Relaxed structures: SnSi2O6

Biaxial strain was applied to SnSi2O6 in the (001) plane. Positive strain is tensile. Indices refer to the conventional cell of the ordered crystal (C2). The atoms and the rest of the lattice relaxed, so that the only stress is the imposed one.

SnSi2O6 (C2), relaxed in revTPSS (VASP):
{"group": "C2", "cell": {"a": 9.26, "b": 4.885, "c": 5.721, "beta": 90.82}, "sites": [["O", "4c", 0.0705, 0.3119, 0.2466], ["O", "4c", 0.1511, 0.7807, 0.6342], ["O", "4c", 0.2271, 0.9069, 0.0763], ["Si", "4c", 0.2303, 0.2284, 0.1558], ["Sn", "2b", 0, 0.5441, 0.5]]}

SnSi2O6 (C2), relaxed in vdW-DF-cx (SIESTA):
{"group": "C2", "cell": {"a": 9.006, "b": 4.74, "c": 5.639, "beta": 90.53}, "sites": [["O", "4c", 0.0574, 0.3102, 0.236], ["O", "4c", 0.1576, 0.8049, 0.6283], ["O", "4c", 0.2253, 0.8832, 0.0928], ["Si", "4c", 0.2254, 0.2228, 0.1555], ["Sn", "2b", 0, 0.5578, 0.5]]}

SnSi2O6 (C2), -0.8% biaxial strain in the (001) plane, relaxed in PBE (GPAW):
{"group": "C2", "cell": {"a": 9.281, "b": 4.921, "c": 5.781, "beta": 90.61}, "sites": [["O", "4c", 0.0725, 0.315, 0.2514], ["O", "4c", 0.1478, 0.7755, 0.6362], ["O", "4c", 0.2256, 0.9091, 0.0744], ["Si", "4c", 0.2318, 0.2294, 0.1564], ["Sn", "2b", 0, 0.5421, 0.5]]}

SnSi2O6 (C2), -0.8% biaxial strain in the (001) plane, relaxed in revTPSS (VASP):
{"group": "C2", "cell": {"a": 9.183, "b": 4.846, "c": 5.737, "beta": 90.77}, "sites": [["O", "4c", 0.068, 0.3128, 0.2443], ["O", "4c", 0.1525, 0.7838, 0.6338], ["O", "4c", 0.2265, 0.9029, 0.0782], ["Si", "4c", 0.2294, 0.2276, 0.1554], ["Sn", "2b", 0, 0.5457, 0.5]]}

SnSi2O6 (C2), -0.8% biaxial strain in the (001) plane, relaxed in vdW-DF-cx (SIESTA):
{"group": "C2", "cell": {"a": 8.93, "b": 4.702, "c": 5.666, "beta": 90.42}, "sites": [["O", "4c", 0.055, 0.311, 0.2345], ["O", "4c", 0.1592, 0.8069, 0.6282], ["O", "4c", 0.2241, 0.88, 0.0932], ["Si", "4c", 0.2246, 0.2224, 0.1551], ["Sn", "2b", 0, 0.5592, 0.5]]}

SnSi2O6 (C2), -1.6% biaxial strain in the (001) plane, relaxed in PBE (GPAW):
{"group": "C2", "cell": {"a": 9.206, "b": 4.881, "c": 5.803, "beta": 90.59}, "sites": [["O", "4c", 0.0701, 0.3158, 0.2493], ["O", "4c", 0.149, 0.7783, 0.6358], ["O", "4c", 0.225, 0.9054, 0.076], ["Si", "4c", 0.231, 0.2288, 0.156], ["Sn", "2b", 0, 0.5435, 0.5]]}

SnSi2O6 (C2), -1.6% biaxial strain in the (001) plane, relaxed in revTPSS (VASP):
{"group": "C2", "cell": {"a": 9.109, "b": 4.807, "c": 5.753, "beta": 90.71}, "sites": [["O", "4c", 0.0657, 0.3136, 0.2424], ["O", "4c", 0.1538, 0.7869, 0.6336], ["O", "4c", 0.226, 0.8989, 0.08], ["Si", "4c", 0.2286, 0.2269, 0.155], ["Sn", "2b", 0, 0.5474, 0.5]]}

SnSi2O6 (C2), -1.6% biaxial strain in the (001) plane, relaxed in vdW-DF-cx (SIESTA):
{"group": "C2", "cell": {"a": 8.858, "b": 4.664, "c": 5.691, "beta": 90.41}, "sites": [["O", "4c", 0.0527, 0.3114, 0.2331], ["O", "4c", 0.1605, 0.809, 0.6279], ["O", "4c", 0.2231, 0.8773, 0.0933], ["Si", "4c", 0.2238, 0.2223, 0.1548], ["Sn", "2b", 0, 0.5597, 0.5]]}

SnSi2O6 (C2), -2.4% biaxial strain in the (001) plane, relaxed in PBE (GPAW):
{"group": "C2", "cell": {"a": 9.131, "b": 4.841, "c": 5.823, "beta": 90.56}, "sites": [["O", "4c", 0.0678, 0.3166, 0.2472], ["O", "4c", 0.1504, 0.7811, 0.6355], ["O", "4c", 0.2245, 0.9017, 0.0775], ["Si", "4c", 0.2301, 0.2282, 0.1556], ["Sn", "2b", 0, 0.5448, 0.5]]}

SnSi2O6 (C2), -2.4% biaxial strain in the (001) plane, relaxed in PBEsol (VASP):
{"group": "C2", "cell": {"a": 8.962, "b": 4.744, "c": 5.736, "beta": 90.54}, "sites": [["O", "4c", 0.0624, 0.3166, 0.2417], ["O", "4c", 0.1549, 0.7888, 0.6321], ["O", "4c", 0.2241, 0.8935, 0.0822], ["Si", "4c", 0.2274, 0.2258, 0.1552], ["Sn", "2b", 0, 0.5504, 0.5]]}

SnSi2O6 (C2), -2.4% biaxial strain in the (001) plane, relaxed in revTPSS (VASP):
{"group": "C2", "cell": {"a": 9.035, "b": 4.768, "c": 5.77, "beta": 90.66}, "sites": [["O", "4c", 0.0633, 0.3142, 0.2405], ["O", "4c", 0.1551, 0.79, 0.6334], ["O", "4c", 0.2254, 0.895, 0.0817], ["Si", "4c", 0.2277, 0.2263, 0.1546], ["Sn", "2b", 0, 0.5489, 0.5]]}

SnSi2O6 (C2), -2.4% biaxial strain in the (001) plane, relaxed in vdW-DF-cx (SIESTA):
{"group": "C2", "cell": {"a": 8.786, "b": 4.626, "c": 5.719, "beta": 90.4}, "sites": [["O", "4c", 0.0504, 0.3121, 0.2317], ["O", "4c", 0.1619, 0.8109, 0.6276], ["O", "4c", 0.2219, 0.8747, 0.0932], ["Si", "4c", 0.2231, 0.2224, 0.1545], ["Sn", "2b", 0, 0.5599, 0.5]]}

SnSi2O6 (C2), -2.4% biaxial strain in the (001) plane, other dimensions held, relaxed in PBE (GPAW):
{"group": "C2", "cell": {"a": 9.131, "b": 4.841, "c": 5.762, "beta": 90.63}, "sites": [["O", "4c", 0.0667, 0.316, 0.2458], ["O", "4c", 0.1513, 0.7836, 0.6333], ["O", "4c", 0.2248, 0.8997, 0.0801], ["Si", "4c", 0.2294, 0.2274, 0.1558], ["Sn", "2b", 0, 0.5467, 0.5]]}

SnSi2O6 (C2), -2.4% biaxial strain in the (001) plane, other dimensions held, relaxed in PBEsol (VASP):
{"group": "C2", "cell": {"a": 8.962, "b": 4.744, "c": 5.68, "beta": 90.69}, "sites": [["O", "4c", 0.0614, 0.3158, 0.2403], ["O", "4c", 0.1557, 0.791, 0.63], ["O", "4c", 0.2244, 0.892, 0.0843], ["Si", "4c", 0.2266, 0.2251, 0.1554], ["Sn", "2b", 0, 0.552, 0.5]]}

SnSi2O6 (C2), -2.4% biaxial strain in the (001) plane, other dimensions held, relaxed in revTPSS (VASP):
{"group": "C2", "cell": {"a": 9.035, "b": 4.768, "c": 5.72, "beta": 90.8}, "sites": [["O", "4c", 0.0624, 0.3135, 0.2393], ["O", "4c", 0.1559, 0.792, 0.6315], ["O", "4c", 0.2256, 0.8937, 0.0835], ["Si", "4c", 0.227, 0.2258, 0.1548], ["Sn", "2b", 0, 0.5501, 0.5]]}

SnSi2O6 (C2), -2.4% biaxial strain in the (001) plane, other dimensions held, relaxed in vdW-DF-cx (SIESTA):
{"group": "C2", "cell": {"a": 8.786, "b": 4.626, "c": 5.64, "beta": 90.49}, "sites": [["O", "4c", 0.0493, 0.3101, 0.2312], ["O", "4c", 0.1627, 0.8142, 0.6258], ["O", "4c", 0.2223, 0.8728, 0.096], ["Si", "4c", 0.2221, 0.2212, 0.1548], ["Sn", "2b", 0, 0.5632, 0.5]]}
